Relaxed structures: La3Pt4Zn4

In La3Pt4Zn4, a fraction x of the Zn atoms was replaced by Cd. Every composition used one cell of 11 atoms with 4 of these sites, and the atoms and the lattice relaxed.

La3Pt4Zn4 (Immm), relaxed in r2SCAN (VASP):
{"group": "Immm", "cell": {"a": 4.138, "b": 7.519, "c": 14.442}, "sites": [["La", "2a", 0, 0, 0], ["La", "4j", 0, 0.5, 0.1269], ["Pt", "4h", 0, 0.2028, 0.5], ["Pt", "4i", 0, 0, 0.2181], ["Zn", "8l", 0, 0.3076, 0.3257]]}

La3Pt4Zn4 (Immm), relaxed in PBEsol (Quantum ESPRESSO):
{"group": "Immm", "cell": {"a": 4.122, "b": 7.387, "c": 14.263}, "sites": [["La", "2a", 0, 0, 0], ["La", "4j", 0, 0.5, 0.1268], ["Pt", "4h", 0, 0.2001, 0.5], ["Pt", "4i", 0, 0, 0.2177], ["Zn", "8l", 0, 0.3068, 0.3257]]}

La3Pt4Zn3Cd (Cm), relaxed in PBEsol (Quantum ESPRESSO):
{"group": "Cm", "cell": {"a": 16.113, "b": 4.133, "c": 7.543, "beta": 116.67}, "sites": [["Cd", "2a", 0.3257, 0, 0.0196], ["La", "2a", 0.0018, 0, 0.0029], ["La", "2a", 0.1252, 0, 0.6217], ["La", "2a", 0.3744, 0.5, 0.3864], ["Pt", "2a", 0.0016, 0.5, 0.7053], ["Pt", "2a", 0.004, 0.5, 0.3127], ["Pt", "2a", 0.216, 0, 0.2226], ["Pt", "2a", 0.2778, 0.5, 0.7553], ["Zn", "2a", 0.1723, 0.5, 0.362], ["Zn", "2a", 0.1747, 0.5, 0.9824], ["Zn", "2a", 0.3265, 0, 0.6292]]}

La3Pt4Zn2Cd2 (Imm2), relaxed in PBEsol (Quantum ESPRESSO):
{"group": "Imm2", "cell": {"a": 4.124, "b": 14.508, "c": 7.758}, "sites": [["Cd", "4d", 0, 0.3293, 0.3106], ["La", "2a", 0, 0, 0.0009], ["La", "4d", 0, 0.1247, 0.4905], ["Pt", "2b", 0, 0.5, 0.1738], ["Pt", "2b", 0, 0.5, 0.7921], ["Pt", "4d", 0, 0.2197, 0.0177], ["Zn", "4d", 0, 0.3254, 0.6978]]}

La3Pt4ZnCd3 (Cm), relaxed in PBEsol (Quantum ESPRESSO):
{"group": "Cm", "cell": {"a": 16.528, "b": 4.158, "c": 7.824, "beta": 117.38}, "sites": [["Cd", "2a", 0.1729, 0.5, 0.9827], ["Cd", "2a", 0.3243, 0, 0.0245], ["Cd", "2a", 0.3305, 0, 0.6401], ["La", "2a", 0.0027, 0, 0.0045], ["La", "2a", 0.1221, 0, 0.6078], ["La", "2a", 0.3776, 0.5, 0.3818], ["Pt", "2a", 0.0019, 0.5, 0.682], ["Pt", "2a", 0.0043, 0.5, 0.3013], ["Pt", "2a", 0.2198, 0, 0.2408], ["Pt", "2a", 0.2698, 0.5, 0.766], ["Zn", "2a", 0.1742, 0.5, 0.3685]]}

La3Pt4Cd4 (Immm), relaxed in PBEsol (Quantum ESPRESSO):
{"group": "Immm", "cell": {"a": 4.152, "b": 7.979, "c": 14.85}, "sites": [["Cd", "8l", 0, 0.3061, 0.3272], ["La", "2a", 0, 0, 0], ["La", "4j", 0, 0.5, 0.1204], ["Pt", "4h", 0, 0.19, 0.5], ["Pt", "4i", 0, 0, 0.2295]]}
